Computed properties of PtPdS4 (P2/m)

The starting structure is that of PdTe2 (P-3m1), with half of the Pd replaced by Pt and Te replaced by S in one ordered arrangement.

Method
PBE+D3(BJ): plane-wave DFT (VASP), gave the structure

Computing times, on virtual CPUs of a shared server
Method | k-points | One run
PBE+D3(BJ) (VASP) | 8×11×6 | 2 min on 1 CPU
One run is the wall time to compute the 6-atom cell from scratch, at fixed geometry with those k-points, plus any analysis of its bands, orbitals and charges, which differs between methods.

The density of states is a broadened average over interpolated bands, and can be 20% or more from the value at the Fermi level itself. The formation energy's elemental references include the S8 molecule.

Properties
Property | PBE+D3(BJ)
Formation energy (eV/atom) | −0.383
Volume per atom (Å³) | 16.83
Density of states at E_F (states/eV per atom) | 0.22

It has no band gap in PBE+D3(BJ), and the states at the Fermi level are mainly S p and Pd d.

Structure
data_PtPdS4
_symmetry_space_group_name_H-M 'P2/m'
_symmetry_Int_Tables_number 10
_cell_length_a 4.553
_cell_length_b 3.574
_cell_length_c 6.204
_cell_angle_alpha 90
_cell_angle_beta 90.16
_cell_angle_gamma 90
loop_
_atom_site_label
_atom_site_fract_x
_atom_site_fract_y
_atom_site_fract_z
S1 0.7365 0.5 0.168
S2 0.2692 0 0.3372
Pd1 0 0 0
Pt1 0 0.5 0.5